Relaxed structures: MnFePd3Ni3

One point defect at a time was put into MnFePd3Ni3: Ni-on-Mn antisite; Pd-on-Fe antisite; Fe-on-Ni antisite (next to 2 Fe, 2 Mn, 6 Ni and 2 Pd). The perfect cell has 32 atoms. Its lattice was held, and the atoms relaxed.

MnFePd3Ni3 (P4mm), spin-polarized, relaxed in r2SCAN:
{"group": "P4mm", "cell": {"a": 3.758, "c": 7.283}, "sites": [["Fe", "1b", 0.5, 0.5, 0.4817], ["Mn", "1b", 0.5, 0.5, 0.0155], ["Ni", "1a", 0, 0, 0.4848], ["Ni", "2c", 0, 0.5, 0.2669], ["Pd", "1a", 0, 0, 0.0167], ["Pd", "2c", 0, 0.5, 0.7338]]}

A neutral Ni-on-Mn antisite in MnFePd3Ni3 (P4mm), 32-atom cell, spin-polarized, relaxed in r2SCAN:
{"group": "I4mm", "cell": {"a": 7.516, "c": 14.566}, "sites": [["Fe", "2a", 0, 0, 0.2597], ["Fe", "2a", 0, 0, 0.758], ["Fe", "4b", 0, 0.5, 0.26], ["Mn", "2a", 0, 0, 0.4929], ["Mn", "4b", 0, 0.5, 0.4919], ["Ni", "2a", 0, 0, 0.991], ["Ni", "8c", 0.2498, 0.2498, 0.2576], ["Ni", "8d", 0, 0.2469, 0.8672], ["Ni", "8d", 0, 0.2491, 0.3675], ["Pd", "8c", 0.2468, 0.2468, 0.9913], ["Pd", "8d", 0, 0.2489, 0.1326], ["Pd", "8d", 0, 0.2506, 0.6325]]}

A neutral Ni-on-Mn antisite in MnFePd3Ni3 (P4mm), 32-atom cell, spin-polarized, relaxed in PBEsol:
{"group": "I4mm", "cell": {"a": 7.443, "c": 14.448}, "sites": [["Fe", "2a", 0, 0, 0.2598], ["Fe", "2a", 0, 0, 0.7583], ["Fe", "4b", 0, 0.5, 0.26], ["Mn", "2a", 0, 0, 0.4926], ["Mn", "4b", 0, 0.5, 0.4917], ["Ni", "2a", 0, 0, 0.9913], ["Ni", "8c", 0.2499, 0.2499, 0.758], ["Ni", "8d", 0, 0.2476, 0.8679], ["Ni", "8d", 0, 0.249, 0.3681], ["Pd", "8c", 0.2476, 0.2476, 0.9915], ["Pd", "8d", 0, 0.2492, 0.1318], ["Pd", "8d", 0, 0.2505, 0.6314]]}

A neutral Pd-on-Fe antisite in MnFePd3Ni3 (P4mm), 32-atom cell, spin-polarized, relaxed in r2SCAN:
{"group": "I4mm", "cell": {"a": 7.516, "c": 14.566}, "sites": [["Fe", "2a", 0, 0, 0.76], ["Fe", "4b", 0, 0.5, 0.256], ["Mn", "2a", 0, 0, 0.4881], ["Mn", "2a", 0, 0, 0.9908], ["Mn", "4b", 0, 0.5, 0.4951], ["Ni", "8c", 0.2482, 0.2482, 0.7584], ["Ni", "8d", 0, 0.2505, 0.8669], ["Ni", "8d", 0, 0.2667, 0.3682], ["Pd", "2a", 0, 0, 0.266], ["Pd", "8c", 0.2496, 0.2496, 0.4911], ["Pd", "8d", 0, 0.2487, 0.6325], ["Pd", "8d", 0, 0.2505, 0.1311]]}

A neutral Pd-on-Fe antisite in MnFePd3Ni3 (P4mm), 32-atom cell, spin-polarized, relaxed in PBEsol:
{"group": "I4mm", "cell": {"a": 7.443, "c": 14.448}, "sites": [["Fe", "2a", 0, 0, 0.7598], ["Fe", "4b", 0, 0.5, 0.2566], ["Mn", "2a", 0, 0, 0.4882], ["Mn", "2a", 0, 0, 0.9909], ["Mn", "4b", 0, 0.5, 0.4943], ["Ni", "8c", 0.2481, 0.2481, 0.7585], ["Ni", "8d", 0, 0.2498, 0.8677], ["Ni", "8d", 0, 0.2658, 0.3695], ["Pd", "2a", 0, 0, 0.2647], ["Pd", "8c", 0.2497, 0.2497, 0.4915], ["Pd", "8d", 0, 0.2488, 0.6314], ["Pd", "8d", 0, 0.2511, 0.13]]}

A neutral Fe-on-Ni antisite (next to 2 Fe, 2 Mn, 6 Ni and 2 Pd) in MnFePd3Ni3 (P4mm), 32-atom cell, spin-polarized, relaxed in r2SCAN:
32
Lattice="0 7.5155 0 -7.5155 0 0 3.7578 3.7578 7.283" pbc="T T T"
Pd -3.757 1.883 1.936
Pd 0 1.883 1.936
Pd -5.637 3.758 1.931
Pd -1.879 3.758 1.937
Pd -3.757 5.633 1.936
Pd 0 5.633 1.936
Pd -1.879 7.516 1.927
Pd -5.637 7.516 1.96
Ni -1.879 5.628 3.748
Ni -1.879 9.403 3.748
Fe -3.752 3.758 3.779
Fe -0.006 3.758 3.779
Ni 1.879 5.629 3.751
Fe -3.723 7.516 3.754
Fe -0.035 7.516 3.754
Ni 1.879 9.402 3.751
Ni -1.879 3.758 5.34
Ni 1.879 3.758 5.339
Ni -3.742 5.649 5.344
Ni -0.015 5.649 5.344
Ni -1.879 7.516 5.347
Fe 1.879 7.516 5.315
Ni -3.742 9.382 5.344
Ni -0.015 9.382 5.344
Mn -3.762 3.758 7.169
Mn 0.005 3.758 7.169
Pd -1.879 5.619 7.168
Pd 1.879 5.652 7.156
Mn -3.722 7.516 7.197
Mn -0.036 7.516 7.197
Pd -1.879 9.412 7.168
Pd 1.879 9.379 7.156

A neutral Fe-on-Ni antisite (next to 2 Fe, 2 Mn, 6 Ni and 2 Pd) in MnFePd3Ni3 (P4mm), 32-atom cell, spin-polarized, relaxed in PBEsol:
32
Lattice="0 7.4434 0 -7.4434 0 0 3.7217 3.7217 7.2242" pbc="T T T"
Pd -3.721 1.863 1.906
Pd -0.001 1.863 1.906
Pd -5.583 3.722 1.904
Pd -1.861 3.722 1.908
Pd -3.721 5.581 1.906
Pd -0.001 5.581 1.906
Pd -5.583 7.443 1.921
Pd -1.861 7.443 1.894
Ni -1.861 5.581 3.724
Ni 1.861 5.584 3.732
Fe -3.697 7.443 3.737
Fe -0.025 7.443 3.737
Ni -1.861 9.306 3.724
Ni 1.861 9.303 3.732
Fe -3.719 3.722 3.75
Fe -0.003 3.722 3.75
Ni -1.861 3.722 5.308
Ni 1.861 3.722 5.311
Ni -3.706 5.592 5.311
Ni -0.016 5.592 5.311
Ni -1.861 7.443 5.316
Fe 1.861 7.443 5.271
Ni -3.706 9.295 5.311
Ni -0.016 9.295 5.311
Mn -3.728 3.722 7.109
Mn 0.006 3.722 7.109
Pd -1.861 5.569 7.113
Pd 1.861 5.602 7.101
Mn -3.695 7.443 7.126
Mn -0.027 7.443 7.126
Pd -1.861 9.318 7.113
Pd 1.861 9.285 7.101
